Crystal record: NaBaSrO6I (F-43m)

This crystal was modelled from NaBa2O6I (Fm-3m) by replacing 50% of the Ba by Sr in an ordered pattern.

HSE06: hybrid DFT (our DFT code), gave the structure
r2SCAN: meta-GGA DFT (our DFT code), relaxed for itself
MACE-MPA-0: machine-learned potential, relaxed for itself

Computing times, on virtual CPUs of a shared AMD EPYC server
Method | k-points | One run
HSE06 (our DFT code) | 6×6×6 | 78 s on 4 CPUs
HSE06 (VASP) | 3×3×3 | not given
r2SCAN (our DFT code) | 6×6×6 | 34 s on 1 CPU
mBJ (VASP) | 6×6×6 | not given
HLE17 (VASP) | 6×6×6 | not given
r2SCANh+SOC (our DFT code) | 3×3×3 | 3.6 min on 2 CPUs
HSE06+BSE (VASP) | 5×5×5 | not given
MACE-MPA-0 | n/a | under 1 s on 1 CPU
One run is the wall time to compute the 10-atom cell from scratch, at fixed geometry with those k-points, plus any analysis of its bands, orbitals and charges, which differs between methods. Semilocal runs correct the energies, forces and stresses of HSE06 (VASP) and r2SCANh+SOC (our DFT code) for a coarse k-mesh, and a single run's time leaves them out. The time of a method with +BSE in its name includes its semilocal bands and screening, but not the run whose gap it borrows.

A machine-learned potential finds that this structure, once disturbed, distorts and gains at least 10 meV per atom. Spin-orbit coupling is left out of the properties listed below, though the crystal holds I. The formation energy's elemental references include the I2 molecule.

Method | Band gap (eV) | Formation energy (eV/atom) | Volume per atom (Å³) | Bulk modulus (GPa)
HSE06 | 4.65 | −1.803 | 13.97 | n/a
r2SCAN | 3.36 | −1.999 | 13.95 | n/a
MACE-MPA-0 | n/a | −1.955 | 14.55 | 78

In HSE06 the gap is direct; the valence edge is mainly O p; the conduction edge is mainly O p and I s. Local-orbital PBEsol in the program SIESTA disagrees on the band gap, giving 1.69 eV. LDA in the program GPAW disagrees on the band gap, giving 2.06 eV. Excitons were added by the Bethe-Salpeter equation (HSE06+BSE, in VASP), on r2SCAN bands moved rigidly to the gap of HSE06. In tests, such excitons' binding energies lay 10 to 90% above those of published calculations. The ions are held still. In a polar crystal their screening weakens the real binding, at times severalfold if it is well under 1 eV. The equation's k-mesh and limited bands can put its refractive index 5% off, or 10% near the absorption edge. HSE06's gap is often 1 to 3 eV too narrow in a wide-gap crystal, and about 1 eV in a thin film, which puts the excitons too low by as much, and an index up to 15% too high. In HSE06+BSE, the lowest direct exciton's binding energy is 1.14 eV and the mean refractive index at 589 nm is 1.89. The binding energy counts from the smallest direct gap, and that exciton is dark or weak.

At 0 K, HSE06 finds it unstable, with imaginary vibration at the zone centre (down to 108i cm⁻¹).

data_NaBaSrO6I
_symmetry_space_group_name_H-M 'F-43m'
_symmetry_Int_Tables_number 216
_cell_length_a 8.238
_cell_length_b 8.238
_cell_length_c 8.238
_cell_angle_alpha 90
_cell_angle_beta 90
_cell_angle_gamma 90
loop_
_atom_site_label
_atom_site_fract_x
_atom_site_fract_y
_atom_site_fract_z
O1 0 0 0.2736
Na1 0 0 0
I1 0 0 0.5
Sr1 0.25 0.25 0.75
Ba1 0.25 0.25 0.25